Orthorhombic Zr2AuZn from first principles

The starting structure is a calculated one from the Alexandria database (agm003171611).

Method
Our DFT code relaxed the cell in r2SCAN, with our DFT code's soft PAW datasets, plane waves to 500 eV, Gaussian smearing of 0.1 eV. A copy was also relaxed with the hybrid HSE06 (our DFT code).

Computing times, on virtual CPUs of a shared AMD EPYC server
Method | k-points | One run
r2SCAN (our DFT code) | 9×9×13 | 58 s on 1 CPU
r2SCAN (VASP) | 9×9×13 | not given
r2SCAN+rVV10 (our DFT code) | 9×9×13 | 36 s on 1 CPU
MS-PBEl (VASP) | 9×9×13 | not given
HSE06 (our DFT code) | 7×7×11 | 37 s on 4 CPUs
HSE03 (our DFT code) | 7×7×11 | 34 s on 4 CPUs
One run is the wall time to compute the 4-atom cell from scratch, at fixed geometry with those k-points, plus any analysis of its bands, orbitals and charges, which differs between methods.

The plasma energy is the unscreened one, from the bands' slopes on the Fermi surface, which was sampled on a fine grid of its own, and not on the k-mesh. It is not the plasmon's energy, which is shifted by transitions between bands. Among metals that have been measured, Drude fits to optical data mostly come within 10% of such values for simple and noble metals. They are up to about 40% lower for transition metals and their compounds, and lower still for strongly correlated ones. The mean over directions is a root mean square. Spin-orbit coupling can matter with Au: in tests on metals with 5d elements, it lowered the plasma energy by 5% typically and 17% at most. The product ρλ of resistivity and mean free path follows from the Fermi surface alone, which was sampled on a fine grid of its own, and not on the k-mesh. It assumes one mean free path λ for all electrons, and gives neither ρ nor λ by itself. The smaller it is, the less resistivity a thin film's or wire's surfaces add. As a guide to real films it is rough: among metals that have been measured, fits to resistivity against thickness match it for some, and are larger for most, at times tenfold. The mean over directions is a harmonic one. Spin-orbit coupling can matter with Au: in tests on W and Pt, it raised ρλ by 10 to 25%. HSE06 tends to make a metal's bands too wide and its moments too large, so a GGA is often nearer to measurement.

Structure
The crystal is orthorhombic (Cmmm). Its primitive cell in POSCAR format:
Zr2AuZn
1.0
2.8933 -4.0494 0
2.8933 4.0494 0
0 0 3.2464
Zn Zr Au
1 2 1
Direct
0 0 0.5
0 0.5 0
0.5 0 0
0.5 0.5 0.5

Properties
Method | Formation energy (eV/atom) | Volume per atom (Å³) | Drude plasma energy (mean over directions), in eV | Resistivity times mean free path, ρλ (mean over directions), in 10⁻¹⁶ Ω m²
r2SCAN | −0.397 | 19.02 | 5.88 | 8.66
HSE06 | −0.348 | 19.08 | n/a | n/a

It has no band gap in r2SCAN, and the states at the Fermi level are mainly Zr d. It has none in HSE06 or HSE03 either.

Stability
At 0 K, r2SCAN finds no imaginary vibration at the zone centre, though PBEsol in our DFT code finds an imaginary vibration in a supercell of 64 atoms, which may only come from too few k-points.